Relaxed structures: Ti4N3

The amount of C in Ti4N3 was varied, by putting it in place of one N atom (site 2 of 2) in cells of 35 and 14 atoms. In each cell the atoms and the lattice relaxed.

Ti4N3 (I4/mmm), relaxed in r2SCAN+rVV10 (our DFT code):
{"group": "I4/mmm", "cell": {"a": 4.2, "c": 8.481}, "sites": [["N", "2a", 0, 0, 0], ["N", "4d", 0, 0.5, 0.25], ["Ti", "4c", 0, 0.5, 0], ["Ti", "4e", 0, 0, 0.2354]]}

Ti4N3 (I4/mmm), relaxed in HSE06 (our DFT code):
{"group": "I4/mmm", "cell": {"a": 4.184, "c": 8.455}, "sites": [["N", "2a", 0, 0, 0], ["N", "4d", 0, 0.5, 0.25], ["Ti", "4c", 0, 0.5, 0], ["Ti", "4e", 0, 0, 0.2339]]}

Ti4N3 (I4/mmm), relaxed in HSEsol (our DFT code):
{"group": "I4/mmm", "cell": {"a": 4.157, "c": 8.399}, "sites": [["N", "2a", 0, 0, 0], ["N", "4d", 0, 0.5, 0.25], ["Ti", "4c", 0, 0.5, 0], ["Ti", "4e", 0, 0, 0.234]]}

Ti4N3 (I4/mmm), relaxed in AM05 (SIESTA):
{"group": "I4/mmm", "cell": {"a": 4.19, "c": 8.46}, "sites": [["N", "2a", 0, 0, 0], ["N", "4d", 0, 0.5, 0.25], ["Ti", "4c", 0, 0.5, 0], ["Ti", "4e", 0, 0, 0.2353]]}

C substituting for N (site 2 of 2) in Ti4N3 (I4/mmm), 6.67% C, relaxed in r2SCAN (our DFT code):
{"group": "I-4", "cell": {"a": 9.422, "c": 8.517}, "sites": [["C", "2a", 0, 0, 0], ["N", "2b", 0, 0, 0.5], ["N", "2c", 0, 0.5, 0.25], ["N", "8g", 0.0992, 0.7, 0.5002], ["N", "8g", 0.1005, 0.699, 0.9998], ["N", "8g", 0.1006, 0.2006, 0.7497], ["Ti", "4e", 0, 0, 0.2517], ["Ti", "4f", 0, 0.5, 0.0154], ["Ti", "8g", 0.0994, 0.7003, 0.7499], ["Ti", "8g", 0.0995, 0.1991, 0.9848], ["Ti", "8g", 0.1004, 0.6996, 0.2506], ["Ti", "8g", 0.1007, 0.1999, 0.5149]]}

C substituting for N (site 2 of 2) in Ti4N3 (I4/mmm), 6.67% C, relaxed in PBEsol (our DFT code):
{"group": "I-4", "cell": {"a": 9.358, "c": 8.463}, "sites": [["C", "2a", 0, 0, 0], ["N", "2b", 0, 0, 0.5], ["N", "2c", 0, 0.5, 0.25], ["N", "8g", 0.0992, 0.7, 0.5002], ["N", "8g", 0.1004, 0.6991, 0.9998], ["N", "8g", 0.1005, 0.2004, 0.7499], ["Ti", "4e", 0, 0, 0.2517], ["Ti", "4f", 0, 0.5, 0.0157], ["Ti", "8g", 0.0995, 0.7003, 0.75], ["Ti", "8g", 0.0997, 0.1996, 0.9846], ["Ti", "8g", 0.1003, 0.6997, 0.2505], ["Ti", "8g", 0.1007, 0.1999, 0.5153]]}

C substituting for N (site 2 of 2) in Ti4N3 (I4/mmm), 6.67% C, relaxed in r2SCAN+rVV10 (our DFT code):
{"group": "I-4", "cell": {"a": 9.403, "c": 8.5}, "sites": [["C", "2a", 0, 0, 0], ["N", "2b", 0, 0, 0.5], ["N", "2c", 0, 0.5, 0.25], ["N", "8g", 0.0992, 0.7, 0.5002], ["N", "8g", 0.1005, 0.699, 0.9998], ["N", "8g", 0.1006, 0.2006, 0.7497], ["Ti", "4e", 0, 0, 0.2517], ["Ti", "4f", 0, 0.5, 0.0152], ["Ti", "8g", 0.0994, 0.7004, 0.7499], ["Ti", "8g", 0.0995, 0.1992, 0.9851], ["Ti", "8g", 0.1005, 0.6996, 0.2506], ["Ti", "8g", 0.1007, 0.1999, 0.5146]]}

C substituting for N (site 2 of 2) in Ti4N3 (I4/mmm), 6.67% C, relaxed in HSE06 (our DFT code):
{"group": "I-4", "cell": {"a": 9.368, "c": 8.472}, "sites": [["C", "2a", 0, 0, 0], ["N", "2b", 0, 0, 0.5], ["N", "2c", 0, 0.5, 0.25], ["N", "8g", 0.0993, 0.7, 0.5003], ["N", "8g", 0.1006, 0.6989, 0.9997], ["N", "8g", 0.1008, 0.2007, 0.7498], ["Ti", "4e", 0, 0, 0.2515], ["Ti", "4f", 0, 0.5, 0.0165], ["Ti", "8g", 0.0992, 0.7003, 0.7498], ["Ti", "8g", 0.0995, 0.199, 0.9841], ["Ti", "8g", 0.1008, 0.6994, 0.2508], ["Ti", "8g", 0.1008, 0.1999, 0.5159]]}

C substituting for N (site 2 of 2) in Ti4N3 (I4/mmm), 6.67% C, relaxed in HSEsol (our DFT code):
{"group": "I-4", "cell": {"a": 9.307, "c": 8.417}, "sites": [["C", "2a", 0, 0, 0], ["N", "2b", 0, 0, 0.5], ["N", "2c", 0, 0.5, 0.25], ["N", "8g", 0.0993, 0.7, 0.5003], ["N", "8g", 0.1005, 0.699, 0.9997], ["N", "8g", 0.1007, 0.2006, 0.7499], ["Ti", "4e", 0, 0, 0.2516], ["Ti", "4f", 0, 0.5, 0.0164], ["Ti", "8g", 0.0993, 0.7003, 0.7499], ["Ti", "8g", 0.0996, 0.1993, 0.9842], ["Ti", "8g", 0.1007, 0.6994, 0.2507], ["Ti", "8g", 0.1007, 0.1999, 0.5158]]}

C substituting for N (site 2 of 2) in Ti4N3 (I4/mmm), 16.7% C, relaxed in r2SCAN (our DFT code):
14
Lattice="-2.1112 2.1112 4.2723 2.1112 -2.1112 4.2723 4.2212 4.2212 0" pbc="T T T"
N 4.217 4.217 0
Ti -0.003 0.01 2.005
N 2.111 0 2.136
C 0 2.111 2.136
N 4.221 2.11 2.136
N 2.11 4.221 2.136
Ti 2.1 2.113 2.268
Ti 2.111 0 4.259
Ti 0 2.111 4.285
N 2.115 2.115 4.272
Ti 4.221 2.11 4.263
Ti 2.11 4.221 4.282
Ti 2.113 2.1 6.277
Ti 0.01 -0.003 6.54

C substituting for N (site 2 of 2) in Ti4N3 (I4/mmm), 16.7% C, relaxed in PBEsol (our DFT code):
14
Lattice="-2.0965 2.0965 4.2438 2.0965 -2.0965 4.2438 4.1934 4.1934 0" pbc="T T T"
N 4.191 4.191 0
Ti -0.003 0.006 1.989
N 2.097 0 2.122
C 0 2.097 2.122
N 4.193 2.097 2.122
N 2.097 4.193 2.122
Ti 2.091 2.099 2.254
Ti 2.097 0 4.23
N 2.099 2.099 4.244
Ti 4.193 2.097 4.237
Ti 0 2.097 4.258
Ti 2.097 4.193 4.251
Ti 2.099 2.091 6.233
Ti 0.006 -0.003 6.498

C substituting for N (site 2 of 2) in Ti4N3 (I4/mmm), 16.7% C, relaxed in r2SCAN+rVV10 (our DFT code):
14
Lattice="-2.107 2.107 4.2642 2.107 -2.107 4.2642 4.2125 4.2125 0" pbc="T T T"
N 4.208 4.208 0
Ti -0.003 0.009 2.004
N 2.107 0 2.132
C 0 2.107 2.132
N 4.213 2.106 2.132
N 2.106 4.213 2.132
Ti 2.097 2.109 2.261
Ti 2.107 0 4.251
Ti 0 2.107 4.277
N 2.11 2.11 4.264
Ti 4.213 2.106 4.255
Ti 2.106 4.213 4.273
Ti 2.109 2.097 6.268
Ti 0.009 -0.003 6.525

C substituting for N (site 2 of 2) in Ti4N3 (I4/mmm), 16.7% C, relaxed in HSE06 (our DFT code):
14
Lattice="-2.1008 2.1008 4.2495 2.1008 -2.1008 4.2495 4.1932 4.1932 0" pbc="T T T"
N 4.19 4.19 0
Ti -0.003 0.012 1.988
N 2.099 -0.002 2.125
C -0.002 2.099 2.125
N 4.195 2.094 2.125
N 2.094 4.195 2.125
Ti 2.085 2.099 2.262
Ti 2.099 -0.002 4.238
N 2.1 2.1 4.249
Ti 4.195 2.094 4.237
Ti -0.002 2.099 4.261
Ti 2.094 4.195 4.262
Ti 2.099 2.085 6.237
Ti 0.012 -0.003 6.511

C substituting for N (site 2 of 2) in Ti4N3 (I4/mmm), 16.7% C, relaxed in HSEsol (our DFT code):
14
Lattice="-2.0865 2.0865 4.2222 2.0865 -2.0865 4.2222 4.1673 4.1673 0" pbc="T T T"
N 4.164 4.164 0
Ti -0.003 0.009 1.976
N 2.085 -0.001 2.111
C -0.001 2.085 2.111
N 4.169 2.082 2.111
N 2.082 4.169 2.111
Ti 2.074 2.086 2.246
Ti 2.085 -0.001 4.21
Ti -0.001 2.085 4.234
N 2.087 2.087 4.222
Ti 4.169 2.082 4.211
Ti 2.082 4.169 4.233
Ti 2.086 2.074 6.198
Ti 0.009 -0.003 6.469

C substituting for N (site 2 of 2) in Ti4N3 (I4/mmm), 16.7% C, relaxed in AM05 (SIESTA):
14
Lattice="-2.1008 2.1008 4.2496 2.1008 -2.1008 4.2496 4.2017 4.2017 0" pbc="T T T"
N 4.199 4.199 0
Ti -0.002 0.008 1.997
N 2.101 0 2.125
C 0 2.101 2.125
N 4.202 2.101 2.125
N 2.101 4.202 2.125
Ti 2.093 2.103 2.252
Ti 2.101 0 4.239
N 2.104 2.104 4.25
Ti 4.202 2.101 4.243
Ti 0 2.101 4.261
Ti 2.101 4.202 4.257
Ti 2.103 2.093 6.247
Ti 0.008 -0.002 6.502
